Orthorhombic Eu2CdSe3 from first principles

The starting structure is that of Ba2HgS3 (Pnma), with Ba replaced by Eu, Hg replaced by Cd, and S replaced by Se.

Method
VASP relaxed the atoms and the lattice in PBE+U, with PBE PAW potentials (Se, Cd, Eu), a 520 eV cutoff, Gaussian smearing of 0.05 eV, U = 6 eV on Eu f and 3×5×1 k-points along the computed cell's own vectors. The spins are collinear and spin–orbit coupling is left out, so no moment has an orbital part. An atom's moment is the part within a sphere round it, so the atoms' moments needn't add up to the cell's. In a test, a search of spin orders like the one below ended with antiparallel spins for three in four known antiferromagnets, and with parallel ones for seven in eight ferromagnets.

Computing times, on virtual CPUs of a shared Intel Xeon server
Method | k-points | Work | Runs | Total CPU time
PBE+U (VASP) | 3×5×1 | 1 cell of 24 atoms, relaxed | 6 | 16 h
A total includes any relaxation, mostly from another method's geometry, and further runs for band edges, spin states, other properties or references, whose cells and meshes can differ.

The PBE+U formation energy is against the pure elements, each relaxed by the same method. It includes the fitted corrections of Wang et al. (2021) that the Materials Project uses: −0.472 eV for each Se. In a test on known compounds, such values lay typically 0.05 eV per atom from measured enthalpies, and over 0.18 in one case of ten. It doesn't show whether the crystal is stable against other compounds.

Results
Property | Method and value
Net spin moment of the 24-atom cell | PBE+U gives 56.00 μB
Formation energy | PBE+U gives −1.722 eV/atom
Volume | PBE+U gives 28.82 Å³ per atom

In PBE+U the state given has parallel spins, and a gap at the computed k-points. Its spins started with sizes of 7 μB on Eu. The crystal was first relaxed from a start with parallel spins, and two other patterns of signs were then tried at that geometry. The first state is the one given. The nearest other had antiparallel spins that don't cancel, with a net moment of 42.00 μB for this cell, and lay within 1 meV per atom of Eu of it, above or below. So small a difference leaves the true order open. The relaxation kept the symmetry of the atoms and their starting spins. Any distortions of under 0.02 Å were then averaged out.

Structure
The crystal is orthorhombic (Pnma). Its 24-atom cell in JSON:
{"lattice_angstrom": [[9.1722, 0.0, 0.0], [0.0, 4.3098, 0.0], [0.0, 0.0, 17.4986]], "species": ["Se", "Se", "Se", "Se", "Se", "Se", "Se", "Se", "Se", "Se", "Se", "Se", "Cd", "Cd", "Cd", "Cd", "Eu", "Eu", "Eu", "Eu", "Eu", "Eu", "Eu", "Eu"], "fractional": [[0.836, 0.25, 0.274], [0.164, 0.75, 0.726], [0.336, 0.25, 0.226], [0.664, 0.75, 0.774], [0.9405, 0.25, 0.9029], [0.0595, 0.75, 0.0971], [0.4405, 0.25, 0.5971], [0.5595, 0.75, 0.4029], [0.6258, 0.25, 0.0717], [0.8742, 0.75, 0.5717], [0.1258, 0.25, 0.4283], [0.3742, 0.75, 0.9283], [0.6033, 0.75, 0.6234], [0.3967, 0.25, 0.3766], [0.1033, 0.75, 0.8766], [0.8967, 0.25, 0.1234], [0.2894, 0.25, 0.0471], [0.4035, 0.25, 0.7798], [0.0965, 0.75, 0.2798], [0.9035, 0.25, 0.7202], [0.7894, 0.25, 0.4529], [0.2106, 0.75, 0.5471], [0.7106, 0.75, 0.9529], [0.5965, 0.75, 0.2202]]}

Spin moments in μB, in the same order of atoms:
PBE+U: −0.04 −0.04 −0.04 −0.04 −0.02 −0.02 −0.02 −0.02 −0.04 −0.04 −0.04 −0.04 0.00 0.00 0.00 0.00 6.74 6.74 6.74 6.74 6.74 6.74 6.74 6.74